Crystal record: BaIn4Sn3 (P4/mmm)

BaIn4Sn3 was derived from BaIn4Si3 (P4/mmm; itself made from BaMg4Si3 by substitution) by replacing Si by Sn.

Method
PBE: plane-wave DFT (VASP), gave the structure

Computing times, on virtual CPUs of a shared server
Method | k-points | One run
PBE (VASP) | 8×8×4 | 3.7 min on 2 CPUs
SCAN (VASP) | 8×8×4 | 22 min on 4 CPUs
One run is the wall time to compute the 8-atom cell from scratch, at fixed geometry with those k-points, plus any analysis of its bands, orbitals and charges, which differs between methods.

The density of states is a broadened average over interpolated bands, and can be 20% or more from the value at the Fermi level itself.

Structure
{"space_group": "P4/mmm (No. 123)", "abc_angstrom": [4.851, 4.851, 11.041], "angles": [90, 90, 90], "sites": [["Sn", "1b", 0, 0, 0.5], ["Sn", "2h", 0.5, 0.5, 0.1369], ["In", "4i", 0, 0.5, 0.3147], ["Ba", "1a", 0, 0, 0]]}

Properties
Formation energy (eV/atom): PBE gives −0.170
Volume per atom (Å³): PBE gives 32.47
Density of states at E_F (states/eV per atom): PBE gives 0.56

It has no band gap in PBE. Local-orbital LDA in the program SIESTA disagrees on the volume per atom, giving 29.43 Å³. The machine-learned potential PET-OMAD-S has no result, as it relaxes the parent to another structure.